Relaxed structures: NiPt

In NiPt, one Ni atom in 16 was replaced by Ti, V or W. All runs used one cell of 32 atoms, in which the atoms and the lattice relaxed.

Ti substituting for Ni in NiPt (P4/mmm), 1 in 16, spin-polarized, relaxed in r2SCAN:
{"group": "I4/mmm", "cell": {"a": 7.674, "c": 14.374}, "sites": [["Ni", "2b", 0, 0, 0.5], ["Ni", "4c", 0, 0.5, 0], ["Ni", "4d", 0, 0.5, 0.25], ["Ni", "4e", 0, 0, 0.2501], ["Ni", "8f", 0.25, 0.25, 0.25], ["Ni", "8h", 0.2488, 0.2488, 0.5], ["Pt", "16n", 0, 0.2498, 0.375], ["Pt", "16n", 0, 0.2513, 0.1254], ["Ti", "2a", 0, 0, 0]]}

Ti substituting for Ni in NiPt (P4/mmm), 1 in 16, spin-polarized, relaxed in PBEsol:
{"group": "I4/mmm", "cell": {"a": 7.604, "c": 14.328}, "sites": [["Ni", "2b", 0, 0, 0.5], ["Ni", "4c", 0, 0.5, 0], ["Ni", "4d", 0, 0.5, 0.25], ["Ni", "4e", 0, 0, 0.2501], ["Ni", "8f", 0.25, 0.25, 0.25], ["Ni", "8h", 0.2492, 0.2492, 0.5], ["Pt", "16n", 0, 0.2497, 0.3751], ["Pt", "16n", 0, 0.2512, 0.1253], ["Ti", "2a", 0, 0, 0]]}

Ti substituting for Ni in NiPt (P4/mmm), 1 in 16, spin-polarized, relaxed in r2SCAN+rVV10:
{"group": "I4/mmm", "cell": {"a": 7.647, "c": 14.309}, "sites": [["Ni", "2b", 0, 0, 0.5], ["Ni", "4c", 0, 0.5, 0], ["Ni", "4d", 0, 0.5, 0.25], ["Ni", "4e", 0, 0, 0.2501], ["Ni", "8f", 0.25, 0.25, 0.25], ["Ni", "8h", 0.2488, 0.2488, 0.5], ["Pt", "16n", 0, 0.2498, 0.375], ["Pt", "16n", 0, 0.2513, 0.1255], ["Ti", "2a", 0, 0, 0]]}

V substituting for Ni in NiPt (P4/mmm), 1 in 16, spin-polarized, relaxed in r2SCAN (doubtful):
{"group": "I4/mmm", "cell": {"a": 7.662, "c": 14.357}, "sites": [["Ni", "2b", 0, 0, 0.5], ["Ni", "4c", 0, 0.5, 0], ["Ni", "4d", 0, 0.5, 0.25], ["Ni", "4e", 0, 0, 0.2505], ["Ni", "8f", 0.25, 0.25, 0.25], ["Ni", "8h", 0.249, 0.249, 0], ["Pt", "16n", 0, 0.2499, 0.3751], ["Pt", "16n", 0, 0.2502, 0.125], ["V", "2a", 0, 0, 0]]}

V substituting for Ni in NiPt (P4/mmm), 1 in 16, spin-polarized, relaxed in PBEsol:
{"group": "I4/mmm", "cell": {"a": 7.59, "c": 14.303}, "sites": [["Ni", "2b", 0, 0, 0.5], ["Ni", "4c", 0, 0.5, 0], ["Ni", "4d", 0, 0.5, 0.25], ["Ni", "4e", 0, 0, 0.2505], ["Ni", "8f", 0.25, 0.25, 0.25], ["Ni", "8h", 0.2484, 0.2484, 0], ["Pt", "16n", 0, 0.25, 0.1246], ["Pt", "16n", 0, 0.25, 0.3754], ["V", "2a", 0, 0, 0]]}

V substituting for Ni in NiPt (P4/mmm), 1 in 16, spin-polarized, relaxed in r2SCAN+rVV10 (doubtful):
{"group": "I4/mmm", "cell": {"a": 7.634, "c": 14.292}, "sites": [["Ni", "2b", 0, 0, 0.5], ["Ni", "4c", 0, 0.5, 0], ["Ni", "4d", 0, 0.5, 0.25], ["Ni", "4e", 0, 0, 0.2505], ["Ni", "8f", 0.25, 0.25, 0.25], ["Ni", "8h", 0.249, 0.249, 0], ["Pt", "16n", 0, 0.2499, 0.3752], ["Pt", "16n", 0, 0.2503, 0.125], ["V", "2a", 0, 0, 0]]}

W substituting for Ni in NiPt (P4/mmm), 1 in 16, spin-polarized, relaxed in r2SCAN:
{"group": "I4/mmm", "cell": {"a": 7.663, "c": 14.447}, "sites": [["Ni", "2b", 0, 0, 0.5], ["Ni", "4c", 0, 0.5, 0], ["Ni", "4d", 0, 0.5, 0.25], ["Ni", "4e", 0, 0, 0.2513], ["Ni", "8f", 0.25, 0.25, 0.25], ["Ni", "8h", 0.2483, 0.2483, 0], ["Pt", "16n", 0, 0.2495, 0.3753], ["Pt", "16n", 0, 0.2518, 0.1257], ["W", "2a", 0, 0, 0]]}

W substituting for Ni in NiPt (P4/mmm), 1 in 16, spin-polarized, relaxed in PBEsol:
{"group": "I4/mmm", "cell": {"a": 7.6, "c": 14.379}, "sites": [["Ni", "2b", 0, 0, 0.5], ["Ni", "4c", 0, 0.5, 0], ["Ni", "4d", 0, 0.5, 0.25], ["Ni", "4e", 0, 0, 0.2512], ["Ni", "8f", 0.25, 0.25, 0.25], ["Ni", "8h", 0.2478, 0.2478, 0], ["Pt", "16n", 0, 0.2494, 0.3754], ["Pt", "16n", 0, 0.2519, 0.1259], ["W", "2a", 0, 0, 0]]}

W substituting for Ni in NiPt (P4/mmm), 1 in 16, spin-polarized, relaxed in r2SCAN+rVV10:
{"group": "I4/mmm", "cell": {"a": 7.637, "c": 14.383}, "sites": [["Ni", "2b", 0, 0, 0.5], ["Ni", "4c", 0, 0.5, 0], ["Ni", "4d", 0, 0.5, 0.25], ["Ni", "4e", 0, 0, 0.2512], ["Ni", "8f", 0.25, 0.25, 0.25], ["Ni", "8h", 0.2483, 0.2483, 0], ["Pt", "16n", 0, 0.2495, 0.3754], ["Pt", "16n", 0, 0.2519, 0.1259], ["W", "2a", 0, 0, 0]]}
